Relaxed structures: AlRh

One point defect at a time was put into AlRh: Al vacancy; Al-on-Rh antisite. The perfect cell has 32 atoms. Its lattice was held, and the atoms relaxed.

A neutral Al vacancy in AlRh (Pm-3m), 32-atom cell, relaxed in PBEsol:
{"group": "Fm-3m", "cell": {"a": 11.888}, "sites": [["Al", "4b", 0, 0, 0.5], ["Al", "8c", 0.25, 0.25, 0.25], ["Al", "24d", 0, 0.25, 0.25], ["Al", "24e", 0, 0, 0.2451], ["Rh", "32f", 0.1242, 0.1242, 0.3758], ["Rh", "32f", 0.1257, 0.1257, 0.1257]]}

A neutral Al-on-Rh antisite in AlRh (Pm-3m), 32-atom cell, relaxed in PBEsol:
{"group": "Fm-3m", "cell": {"a": 11.888}, "sites": [["Al", "4a", 0, 0, 0], ["Al", "32f", 0.1238, 0.1238, 0.3762], ["Al", "32f", 0.1279, 0.1279, 0.1279], ["Rh", "4b", 0, 0, 0.5], ["Rh", "8c", 0.25, 0.25, 0.25], ["Rh", "24d", 0, 0.25, 0.25], ["Rh", "24e", 0, 0, 0.246]]}
